Relaxed structures: LaPt2B2C

In LaPt2B2C, one C atom in 5 was replaced by N, P or Ge. All runs used one cell of 30 atoms, in which the atoms and the lattice relaxed.

LaPt2B2C (I4/mmm), relaxed in r2SCAN:
{"group": "I4/mmm", "cell": {"a": 3.88, "c": 10.766}, "sites": [["B", "4e", 0, 0, 0.3621], ["C", "2b", 0, 0, 0.5], ["La", "2a", 0, 0, 0], ["Pt", "4d", 0, 0.5, 0.25]]}

LaPt2B2C (I4/mmm), relaxed in HSE06:
{"group": "I4/mmm", "cell": {"a": 3.867, "c": 10.731}, "sites": [["B", "4e", 0, 0, 0.3621], ["C", "2b", 0, 0, 0.5], ["La", "2a", 0, 0, 0], ["Pt", "4d", 0, 0.5, 0.25]]}

N substituting for C in LaPt2B2C (I4/mmm), 1 in 5, relaxed in r2SCAN:
{"group": "I4/m", "cell": {"a": 8.655, "c": 10.777}, "sites": [["B", "4e", 0, 0, 0.1328], ["B", "16i", 0.1007, 0.2997, 0.3624], ["C", "8h", 0.0986, 0.3001, 0.5], ["La", "2b", 0, 0, 0.5], ["La", "8h", 0.1018, 0.3024, 0], ["N", "2a", 0, 0, 0], ["Pt", "4d", 0, 0.5, 0.25], ["Pt", "16i", 0.0995, 0.8009, 0.2464]]}

N substituting for C in LaPt2B2C (I4/mmm), 1 in 5, relaxed in PBEsol:
{"group": "I4/m", "cell": {"a": 8.592, "c": 10.708}, "sites": [["B", "4e", 0, 0, 0.1338], ["B", "16i", 0.1003, 0.2995, 0.3613], ["C", "8h", 0.0985, 0.3, 0.5], ["La", "2b", 0, 0, 0.5], ["La", "8h", 0.1016, 0.3022, 0], ["N", "2a", 0, 0, 0], ["Pt", "4d", 0, 0.5, 0.25], ["Pt", "16i", 0.0996, 0.8008, 0.2466]]}

N substituting for C in LaPt2B2C (I4/mmm), 1 in 5, relaxed in HSE06:
{"group": "I4/m", "cell": {"a": 8.619, "c": 10.759}, "sites": [["B", "4e", 0, 0, 0.1321], ["B", "16i", 0.101, 0.2993, 0.3627], ["C", "8h", 0.0988, 0.3008, 0.5], ["La", "2b", 0, 0, 0.5], ["La", "8h", 0.1023, 0.3024, 0], ["N", "2a", 0, 0, 0], ["Pt", "4d", 0, 0.5, 0.25], ["Pt", "16i", 0.0994, 0.8009, 0.2465]]}

P substituting for C in LaPt2B2C (I4/mmm), 1 in 5, relaxed in r2SCAN:
{"group": "I4/m", "cell": {"a": 8.755, "c": 10.925}, "sites": [["B", "4e", 0, 0, 0.183], ["B", "16i", 0.1, 0.3005, 0.3641], ["C", "8h", 0.1051, 0.3009, 0.5], ["La", "2b", 0, 0, 0.5], ["La", "8h", 0.1014, 0.3095, 0], ["P", "2a", 0, 0, 0], ["Pt", "4d", 0, 0.5, 0.25], ["Pt", "16i", 0.1014, 0.7969, 0.2566]]}

P substituting for C in LaPt2B2C (I4/mmm), 1 in 5, relaxed in PBEsol:
{"group": "I4/m", "cell": {"a": 8.686, "c": 10.853}, "sites": [["B", "4e", 0, 0, 0.1809], ["B", "16i", 0.1005, 0.3007, 0.363], ["C", "8h", 0.1049, 0.3007, 0.5], ["La", "2b", 0, 0, 0.5], ["La", "8h", 0.1019, 0.31, 0], ["P", "2a", 0, 0, 0], ["Pt", "4d", 0, 0.5, 0.25], ["Pt", "16i", 0.1012, 0.7967, 0.2558]]}

P substituting for C in LaPt2B2C (I4/mmm), 1 in 5, relaxed in HSE06:
{"group": "I4/m", "cell": {"a": 8.717, "c": 10.911}, "sites": [["B", "4e", 0, 0, 0.1844], ["B", "16i", 0.0992, 0.3011, 0.3646], ["C", "8h", 0.1055, 0.2997, 0.5], ["La", "2b", 0, 0, 0.5], ["La", "8h", 0.1006, 0.3099, 0], ["P", "2a", 0, 0, 0], ["Pt", "4d", 0, 0.5, 0.25], ["Pt", "16i", 0.1016, 0.7971, 0.2567]]}

Ge substituting for C in LaPt2B2C (I4/mmm), 1 in 5, relaxed in r2SCAN:
{"group": "I4/m", "cell": {"a": 8.819, "c": 10.855}, "sites": [["B", "4e", 0, 0, 0.1902], ["B", "16i", 0.101, 0.2998, 0.3632], ["C", "8h", 0.1054, 0.2993, 0.5], ["Ge", "2a", 0, 0, 0], ["La", "2b", 0, 0, 0.5], ["La", "8h", 0.104, 0.3152, 0], ["Pt", "4d", 0, 0.5, 0.25], ["Pt", "16i", 0.101, 0.7959, 0.2561]]}

Ge substituting for C in LaPt2B2C (I4/mmm), 1 in 5, relaxed in PBEsol:
{"group": "I4/m", "cell": {"a": 8.749, "c": 10.786}, "sites": [["B", "4e", 0, 0, 0.189], ["B", "16i", 0.1012, 0.3, 0.3622], ["C", "8h", 0.1051, 0.2987, 0.5], ["Ge", "2a", 0, 0, 0], ["La", "2b", 0, 0, 0.5], ["La", "8h", 0.1046, 0.3163, 0], ["Pt", "4d", 0, 0.5, 0.25], ["Pt", "16i", 0.1009, 0.7957, 0.255]]}

Ge substituting for C in LaPt2B2C (I4/mmm), 1 in 5, relaxed in HSE06:
{"group": "I4/m", "cell": {"a": 8.781, "c": 10.842}, "sites": [["B", "4e", 0, 0, 0.1919], ["B", "16i", 0.1003, 0.3004, 0.3637], ["C", "8h", 0.1059, 0.2978, 0.5], ["Ge", "2a", 0, 0, 0], ["La", "2b", 0, 0, 0.5], ["La", "8h", 0.1032, 0.3163, 0], ["Pt", "4d", 0, 0.5, 0.25], ["Pt", "16i", 0.1012, 0.7963, 0.2555]]}
